Relaxed structures: Mn3Si

Films of Mn3Si with (110) faces were cut to different thicknesses. Each has the bulk's composition, and bare surfaces. The in-plane lattice was held at the bulk's, and all atoms relaxed.

The (110) surface of Mn3Si (Fm-3m), 7.9 Å film, spin-polarized, relaxed in PBEsol (Quantum ESPRESSO):
16
Lattice="3.9363 0 0 0 5.5667 0 0 0 18.9045" pbc="T T F"
Si 1.968 2.783 6.427
Mn 1.968 0 6.522
Mn 0 1.365 6.552
Mn 0 4.201 6.552
Mn 1.968 1.378 8.43
Mn 1.968 4.188 8.43
Si 0 0 8.513
Mn 0 2.783 8.493
Mn 1.968 0 10.412
Si 1.968 2.783 10.391
Mn 0 1.405 10.474
Mn 0 4.162 10.474
Mn 1.968 1.418 12.352
Mn 0 2.783 12.382
Mn 1.968 4.149 12.352
Si 0 0 12.477
